Crystal record: Co2SbAsSe2 (P21)

The starting structure is that of CoAsS (P2_13), with S replaced by Se and half of the As replaced by Sb in one ordered arrangement.

VASP relaxed the cell in PBEsol, with PBE PAW potentials (Co, As, Se, Sb), a 450 eV cutoff, Gaussian smearing of 0.02 eV. A copy was also relaxed with the machine-learned potential PET-OMat-S.

Computing times, on virtual CPUs of a shared server
Method | k-points | One run
PBEsol (VASP) | 4×4×4 | 2.3 min on 1 CPU
PET-OMat-S | n/a | under 1 s on 1 CPU
One run is the wall time to compute the 12-atom cell from scratch, at fixed geometry with those k-points, plus any analysis of its bands, orbitals and charges, which differs between methods.

The properties listed below are for a state with no moment on Co. In PBEsol, the valence edge lies off the points of symmetry and was only roughly located, which at times puts the hole mass 10% or more off.

data_Co2SbAsSe2
_symmetry_space_group_name_H-M 'P21'
_symmetry_Int_Tables_number 4
_cell_length_a 5.808
_cell_length_b 5.811
_cell_length_c 5.817
_cell_angle_alpha 90
_cell_angle_beta 91.01
_cell_angle_gamma 90
loop_
_atom_site_label
_atom_site_fract_x
_atom_site_fract_y
_atom_site_fract_z
Co1 0.989 0.0025 0.2548
Co2 0.5025 0.4937 0.264
As1 0.1254 0.1267 0.6236
Se1 0.1235 0.3765 0.1322
Se2 0.6287 0.1287 0.3827
Sb1 0.3698 0.8718 0.1201

At 0 K, PBEsol finds no imaginary vibration at the zone centre.

Property | PBEsol | PET-OMat-S
Band gap (eV) | 0.38 | n/a
Formation energy (eV/atom) | −0.389 | −0.311
Volume per atom (Å³) | 16.36 | 17.17
Bulk modulus (GPa) | 132 | 117
Harmonic-mean hole mass (m_e) | 0.42 | n/a
Shear modulus (GPa) | 91 | 73
Debye temperature from elasticity (K) | 437 | 396
Highest TO phonon at Γ (cm⁻¹) | 302 | 284

In PBEsol the gap is indirect; the valence edge is mainly Co d and Se p; the conduction edge is mainly Co d.